Relaxed structures: NiAsTe

In NiAsTe, every Te atom was replaced by S or Se. Each began in the structure of NiAsTe, and the atoms and the lattice relaxed within its symmetry.

NiAsSe (Immm), held on the lattice of NiAsTe, relaxed in PBEsol (VASP):
{"group": "Immm", "cell": {"a": 3.615, "b": 5.643, "c": 10.648}, "sites": [["As", "4h", 0, 0.2706, 0.5], ["Ni", "4i", 0, 0, 0.1122], ["Se", "4j", 0, 0.5, 0.2524]]}
